Relaxed structures: Nb2W2C3N

In Nb2W2C3N, every Nb atom was replaced by Ti or Ta. Each began in the structure of Nb2W2C3N, and the atoms and the lattice relaxed within its symmetry.

Nb2W2C3N (Fmm2), relaxed in PBE (VASP):
{"group": "Fmm2", "cell": {"a": 5.722, "b": 5.921, "c": 10.309}, "sites": [["C", "4a", 0, 0, 0.6701], ["C", "8c", 0, 0.2466, 0.4111], ["N", "4a", 0, 0, 0.1717], ["Nb", "8d", 0.2495, 0, 0.4992], ["W", "8b", 0.25, 0.25, 0.2521]]}

Ta2W2C3N (Fmm2), relaxed in PBE (VASP):
{"group": "Fmm2", "cell": {"a": 5.733, "b": 5.932, "c": 10.281}, "sites": [["C", "4a", 0, 0, 0.6695], ["C", "8c", 0, 0.2468, 0.4122], ["N", "4a", 0, 0, 0.1702], ["Ta", "8d", 0.2492, 0, 0.4994], ["W", "8b", 0.25, 0.25, 0.2518]]}
